Magnetic moments of KAgNiO2 (Cccm)

The starting structure is that of KNaMnO2 (Cccm), with Mn replaced by Ni, and Na replaced by Ag.

Method
VASP relaxed the atoms and the lattice in PBE+U, with PBE PAW potentials (O, K_sv, Ni_pv, Ag), a 520 eV cutoff, Gaussian smearing of 0.05 eV, U = 6.2 eV on Ni d and 3×3×4 k-points along the computed cell's own vectors. r2SCAN was run once at that geometry, with no U, from the same starting spins. The spins are collinear and spin–orbit coupling is left out, so no moment has an orbital part. An atom's moment is the part within a sphere round it, so the atoms' moments needn't add up to the cell's. In a test, such moments on V to Ni lay typically 0.2 to 0.4 μB from measured ordered moments. In a test, a search of spin orders like the one below ended with antiparallel spins for three in four known antiferromagnets, and with parallel ones for seven in eight ferromagnets.

Computing times, on virtual CPUs of a shared server
Method | k-points | Work | Runs | Total CPU time
PBE+U (VASP) | 3×3×4 | 1 cell of 20 atoms, relaxed | 10 | 7.2 h
r2SCAN (VASP) | 3×3×4 | 1 cell of 20 atoms, fixed geometry | 1 | 55 min
A total includes any relaxation, mostly from another method's geometry, and further runs for band edges, spin states, other properties or references, whose cells and meshes can differ.

A machine-learned potential finds that the relaxed structure, once disturbed, distorts and gains about 76 meV per atom or more. In a metal, r2SCAN tends to overstate moments. The PBE+U formation energy is against the pure elements, each relaxed by the same method but with no U on Ni. It includes the fitted corrections of Wang et al. (2021) that the Materials Project uses: −0.687 eV for each O and −2.541 eV for each Ni. In a test on known compounds, such values lay typically 0.05 eV per atom from measured enthalpies, and over 0.18 in one case of ten. It doesn't show whether the crystal is stable against other compounds.

Structure
The crystal is orthorhombic (Cccm). Its 20-atom cell in fractional coordinates:
a, b, c = 6.837, 6.837, 6.865 Å; α, β, γ = 90°, 90°, 94.78°
O 0.2176 0.7824 0.25
O 0.2176 0.7824 0.75
O 0.7824 0.2176 0.75
O 0.7824 0.2176 0.25
O 0.6184 0.8231 0
O 0.3816 0.1769 0
O 0.8231 0.6184 0.5
O 0.1769 0.3816 0.5
K 0.5 0 0.5
K 0 0.5 0
K 0.5 0.5 0.75
K 0.5 0.5 0.25
Ni 0.3317 0.8779 0
Ni 0.8779 0.3317 0.5
Ni 0.6683 0.1221 0
Ni 0.1221 0.6683 0.5
Ag 0.8521 0.8521 0.75
Ag 0.1479 0.1479 0.75
Ag 0.8521 0.8521 0.25
Ag 0.1479 0.1479 0.25

Spin moments in μB, in the same order of atoms:
PBE+U: 0.00 0.00 0.00 0.00 −0.01 0.01 −0.01 0.01 0.00 0.00 0.00 0.00 1.76 1.76 −1.76 −1.76 0.01 −0.01 0.01 −0.01
r2SCAN: 0.00 0.00 0.00 0.00 −0.01 0.01 −0.01 0.01 0.00 0.00 0.00 0.00 1.58 1.58 −1.58 −1.58 0.01 −0.01 0.01 −0.01

Results
Net spin moment of the 20-atom cell: PBE+U gives 0.00 μB, r2SCAN gives 0.00 μB
Formation energy: PBE+U gives −0.882 eV/atom
Volume: PBE+U gives 15.99 Å³ per atom

In PBE+U the state given has antiparallel spins that cancel, and no gap or one of under 0.1 eV. Its spins started with sizes of 3 μB on Ni. The crystal was first relaxed from a start with parallel spins, and two other patterns of signs were then tried at that geometry. The lower lay 26 meV per atom of Ni below the first state, so it was relaxed in its turn and is the one given. The first had parallel spins, with a net moment of 8.05 μB for this cell. An order that wasn't tried may lie lower. The relaxation kept the symmetry of the atoms and their starting spins. Any distortions of under 0.02 Å were then averaged out.